Crystal record: Re6SnGeC2 (P4/mmm)

The starting structure is that of Mn3SnC (Pm-3m), with half of the Sn replaced by Ge and Mn replaced by Re in one ordered arrangement.

Structure relaxed by PBEsol in the program VASP. Relaxed separately: the machine-learned potential PET-OMat-S.

Computing times, on virtual CPUs of a shared server
Method | k-points | One run
PBEsol (VASP) | 8×8×4 | 2.4 min on 2 CPUs
MS2 (VASP) | 8×8×4 | 5.8 min on 2 CPUs
PET-OMat-S | n/a | under 1 s on 1 CPU
One run is the wall time to compute the 10-atom cell from scratch, at fixed geometry with those k-points, plus any analysis of its bands, orbitals and charges, which differs between methods.

A machine-learned potential finds that this structure, once disturbed, distorts and gains at least 120 meV per atom. The density of states is a broadened average over interpolated bands, and can be 20% or more from the value at the Fermi level itself. The formation energy's elemental references include diamond-cubic C.

The crystal is tetragonal (P4/mmm). Its primitive cell in JSON:
{"lattice_angstrom": [[4.0891, 0.0, 0.0], [0.0, 4.0891, 0.0], [0.0, 0.0, 8.1835]], "species": ["C", "C", "Ge", "Sn", "Re", "Re", "Re", "Re", "Re", "Re"], "fractional": [[0.5, 0.5, 0.2504], [0.5, 0.5, 0.7496], [0.0, 0.0, 0.0], [0.0, 0.0, 0.5], [0.5, 0.5, 0.0], [0.5, 0.0, 0.2391], [0.0, 0.5, 0.2391], [0.5, 0.5, 0.5], [0.5, 0.0, 0.7609], [0.0, 0.5, 0.7609]]}

Formation energy (eV/atom): PBEsol gives 0.511, PET-OMat-S gives 0.514
Volume per atom (Å³): PBEsol gives 13.68, PET-OMat-S gives 14.05
Density of states at E_F (states/eV per atom): PBEsol gives 0.97

It has no band gap in PBEsol, and the states at the Fermi level are mainly Re d.

At 0 K, PET-OMat-S finds it unstable, with imaginary vibration at the zone centre (down to 131i cm⁻¹). In PBEsol it is unstable against its elements.